Relaxed structures: GeSi4C5

Biaxial strain was applied to GeSi4C5 in the (100) plane. Positive strain is tensile. Indices refer to the conventional cell of the ordered crystal (Cm). The atoms and the rest of the lattice relaxed, so that the only stress is the imposed one.

GeSi4C5 (Cm), relaxed in r2SCAN (VASP):
{"group": "Cm", "cell": {"a": 16.57, "b": 3.076, "c": 4.469, "beta": 105.57}, "sites": [["C", "2a", 0.2092, 0.5, 0.9953], ["C", "2a", 0.3109, 0, 0.5721], ["C", "2a", 0.4056, 0.5, 0.1743], ["C", "2a", 0.4818, 0.5, 0.4756], ["C", "2a", 0.491, 0, 0.6924], ["Ge", "2a", 0.2114, 0, 0.7315], ["Si", "2a", 0.0823, 0, 0.3583], ["Si", "2a", 0.0953, 0.5, 0.0094], ["Si", "2a", 0.3069, 0.5, 0.3255], ["Si", "2a", 0.4056, 0, 0.9155]]}

GeSi4C5 (Cm), relaxed in PBEsol (VASP):
{"group": "Cm", "cell": {"a": 16.854, "b": 2.995, "c": 4.442, "beta": 105.17}, "sites": [["C", "2a", 0.2101, 0.5, 0.4211], ["C", "2a", 0.3121, 0, 0.0476], ["C", "2a", 0.406, 0.5, 0.6334], ["C", "2a", 0.4796, 0.5, 0.4814], ["C", "2a", 0.4881, 0, 0.2873], ["Ge", "2a", 0.2133, 0, 0.6994], ["Si", "2a", 0.0821, 0, 0.7928], ["Si", "2a", 0.0957, 0.5, 0.2009], ["Si", "2a", 0.3075, 0.5, 0.2916], ["Si", "2a", 0.4054, 0, 0.8945]]}

GeSi4C5 (Cm), +1.5% biaxial strain in the (100) plane, relaxed in r2SCAN (VASP):
{"group": "Cm", "cell": {"a": 16.437, "b": 3.122, "c": 4.536, "beta": 105.93}, "sites": [["C", "2a", 0.2089, 0.5, 0.9933], ["C", "2a", 0.3105, 0, 0.5706], ["C", "2a", 0.4055, 0.5, 0.1738], ["C", "2a", 0.4823, 0.5, 0.4755], ["C", "2a", 0.4917, 0, 0.6918], ["Ge", "2a", 0.2111, 0, 0.734], ["Si", "2a", 0.0824, 0, 0.3547], ["Si", "2a", 0.0949, 0.5, 0.0138], ["Si", "2a", 0.3066, 0.5, 0.3266], ["Si", "2a", 0.406, 0, 0.916]]}

GeSi4C5 (Cm), +1.5% biaxial strain in the (100) plane, relaxed in PBEsol (VASP):
{"group": "Cm", "cell": {"a": 16.643, "b": 3.04, "c": 4.509, "beta": 105.71}, "sites": [["C", "2a", 0.2097, 0.5, 0.9967], ["C", "2a", 0.3114, 0, 0.5747], ["C", "2a", 0.4061, 0.5, 0.1777], ["C", "2a", 0.4806, 0.5, 0.477], ["C", "2a", 0.4896, 0, 0.6876], ["Ge", "2a", 0.2123, 0, 0.731], ["Si", "2a", 0.0821, 0, 0.3631], ["Si", "2a", 0.0951, 0.5, 0.9995], ["Si", "2a", 0.3072, 0.5, 0.3256], ["Si", "2a", 0.4059, 0, 0.9172]]}

GeSi4C5 (Cm), +3% biaxial strain in the (100) plane, relaxed in r2SCAN (VASP):
{"group": "Cm", "cell": {"a": 16.361, "b": 3.168, "c": 4.603, "beta": 106.29}, "sites": [["C", "2a", 0.2087, 0.5, 0.9914], ["C", "2a", 0.3101, 0, 0.5694], ["C", "2a", 0.4054, 0.5, 0.1739], ["C", "2a", 0.4828, 0.5, 0.4746], ["C", "2a", 0.4923, 0, 0.693], ["Ge", "2a", 0.2108, 0, 0.7358], ["Si", "2a", 0.0826, 0, 0.3514], ["Si", "2a", 0.0947, 0.5, 0.0178], ["Si", "2a", 0.3064, 0.5, 0.3271], ["Si", "2a", 0.406, 0, 0.9157]]}

GeSi4C5 (Cm), +3% biaxial strain in the (100) plane, relaxed in PBEsol (VASP):
{"group": "Cm", "cell": {"a": 16.442, "b": 3.085, "c": 4.575, "beta": 106.08}, "sites": [["C", "2a", 0.2092, 0.5, 0.9944], ["C", "2a", 0.3108, 0, 0.5732], ["C", "2a", 0.4061, 0.5, 0.1769], ["C", "2a", 0.4815, 0.5, 0.4765], ["C", "2a", 0.4909, 0, 0.6861], ["Ge", "2a", 0.2116, 0, 0.7345], ["Si", "2a", 0.0821, 0, 0.3564], ["Si", "2a", 0.0945, 0.5, 0.0068], ["Si", "2a", 0.3068, 0.5, 0.3272], ["Si", "2a", 0.4065, 0, 0.9181]]}

GeSi4C5 (Cm), +4.5% biaxial strain in the (100) plane, relaxed in r2SCAN (VASP):
{"group": "Cm", "cell": {"a": 16.323, "b": 3.215, "c": 4.67, "beta": 106.62}, "sites": [["C", "2a", 0.0072, 0.5, 0.7093], ["C", "2a", 0.0168, 0, 0.5065], ["C", "2a", 0.0947, 0, 0.3639], ["C", "2a", 0.1903, 0.5, 0.9491], ["C", "2a", 0.2914, 0, 0.5727], ["Ge", "2a", 0.2894, 0.5, 0.316], ["Si", "2a", 0.0941, 0.5, 0.103], ["Si", "2a", 0.1937, 0, 0.715], ["Si", "2a", 0.4053, 0, 0.8314], ["Si", "2a", 0.4171, 0.5, 0.1833]]}

GeSi4C5 (Cm), +4.5% biaxial strain in the (100) plane, relaxed in PBEsol (VASP):
{"group": "Cm", "cell": {"a": 16.347, "b": 3.13, "c": 4.642, "beta": 106.47}, "sites": [["C", "2a", 0.2089, 0.5, 0.9924], ["C", "2a", 0.3104, 0, 0.5719], ["C", "2a", 0.406, 0.5, 0.1769], ["C", "2a", 0.482, 0.5, 0.4757], ["C", "2a", 0.4915, 0, 0.686], ["Ge", "2a", 0.2114, 0, 0.7367], ["Si", "2a", 0.0822, 0, 0.3531], ["Si", "2a", 0.0942, 0.5, 0.0107], ["Si", "2a", 0.3066, 0.5, 0.3282], ["Si", "2a", 0.4067, 0, 0.9184]]}

GeSi4C5 (Cm), +4.5% biaxial strain in the (100) plane, other dimensions held, relaxed in r2SCAN (VASP):
{"group": "Cm", "cell": {"a": 16.625, "b": 3.215, "c": 4.67, "beta": 106.25}, "sites": [["C", "2a", 0.2086, 0.5, 0.9909], ["C", "2a", 0.3099, 0, 0.5697], ["C", "2a", 0.4055, 0.5, 0.1751], ["C", "2a", 0.4831, 0.5, 0.4712], ["C", "2a", 0.4926, 0, 0.6955], ["Ge", "2a", 0.2106, 0, 0.7363], ["Si", "2a", 0.0828, 0, 0.3499], ["Si", "2a", 0.0948, 0.5, 0.02], ["Si", "2a", 0.3063, 0.5, 0.327], ["Si", "2a", 0.4058, 0, 0.9144]]}

GeSi4C5 (Cm), +4.5% biaxial strain in the (100) plane, other dimensions held, relaxed in PBEsol (VASP):
{"group": "Cm", "cell": {"a": 16.907, "b": 3.13, "c": 4.642, "beta": 105.82}, "sites": [["C", "2a", 0.2094, 0.5, 0.4247], ["C", "2a", 0.3107, 0, 0.0476], ["C", "2a", 0.4062, 0.5, 0.634], ["C", "2a", 0.4815, 0.5, 0.4903], ["C", "2a", 0.4906, 0, 0.2927], ["Ge", "2a", 0.2118, 0, 0.6889], ["Si", "2a", 0.0822, 0, 0.8072], ["Si", "2a", 0.0949, 0.5, 0.1829], ["Si", "2a", 0.3068, 0.5, 0.2865], ["Si", "2a", 0.4059, 0, 0.8951]]}
